Relaxed structures: Zn

The crystal structure of Zn was changed from hcp to C2/m, Cmcm or fcc. The composition was held, and the atoms and the lattice relaxed within each structure's symmetry.

Zn (P63/mmc), started as hcp, relaxed in MS1 (VASP):
{"group": "P6_3/mmc", "cell": {"a": 2.617, "c": 4.863}, "sites": [["Zn", "2c", "1/3", "2/3", 0.25]]}

Zn (P63/mmc), started as hcp, relaxed in HISS (our DFT code):
{"group": "P6_3/mmc", "cell": {"a": 2.654, "c": 4.869}, "sites": [["Zn", "2c", "1/3", "2/3", 0.25]]}

Zn (P63/mmc), started as hcp, relaxed in HSE06 (our DFT code):
{"group": "P6_3/mmc", "cell": {"a": 2.669, "c": 4.9}, "sites": [["Zn", "2c", "1/3", "2/3", 0.25]]}

Zn (P63/mmc), started as hcp, relaxed in LDA (SIESTA):
{"group": "P6_3/mmc", "cell": {"a": 2.577, "c": 4.588}, "sites": [["Zn", "2c", "1/3", "2/3", 0.25]]}

Zn (C2/m), relaxed in r2SCAN (our DFT code):
{"group": "C2/m", "cell": {"a": 5.161, "b": 2.635, "c": 6.8, "beta": 110.21}, "sites": [["Zn", "2a", 0, 0, 0], ["Zn", "4i", 0.238, 0, 0.6636]]}

Zn (C2/m), relaxed in PBEsol (our DFT code):
{"group": "C2/m", "cell": {"a": 5.007, "b": 2.616, "c": 6.856, "beta": 108.83}, "sites": [["Zn", "2a", 0, 0, 0], ["Zn", "4i", 0.2367, 0, 0.6643]]}

Zn (C2/m), relaxed in r2SCAN+D3(BJ) (our DFT code):
{"group": "C2/m", "cell": {"a": 5.059, "b": 2.623, "c": 6.715, "beta": 109.31}, "sites": [["Zn", "2a", 0, 0, 0], ["Zn", "4i", 0.2341, 0, 0.6642]]}

Zn (C2/m), relaxed in HISS (our DFT code):
{"group": "C2/m", "cell": {"a": 5.263, "b": 2.664, "c": 6.892, "beta": 111.08}, "sites": [["Zn", "2a", 0, 0, 0], ["Zn", "4i", 0.2394, 0, 0.6633]]}

Zn (C2/m), relaxed in HSE06 (our DFT code):
{"group": "C2/m", "cell": {"a": 5.303, "b": 2.679, "c": 6.936, "beta": 111.22}, "sites": [["Zn", "2a", 0, 0, 0], ["Zn", "4i", 0.2384, 0, 0.6632]]}

Zn (Fm-3m), unstable to distortion according to a learned potential, relaxed in r2SCAN+D3(BJ) (our DFT code):
{"group": "Fm-3m", "cell": {"a": 3.818}, "sites": [["Zn", "4a", 0, 0, 0]]}

Zn (Fm-3m), unstable to distortion according to a learned potential, relaxed in HISS (our DFT code):
{"group": "Fm-3m", "cell": {"a": 3.908}, "sites": [["Zn", "4a", 0, 0, 0]]}

Zn (Fm-3m), unstable to distortion according to a learned potential, relaxed in LDA (SIESTA):
{"group": "Fm-3m", "cell": {"a": 3.754}, "sites": [["Zn", "4a", 0, 0, 0]]}
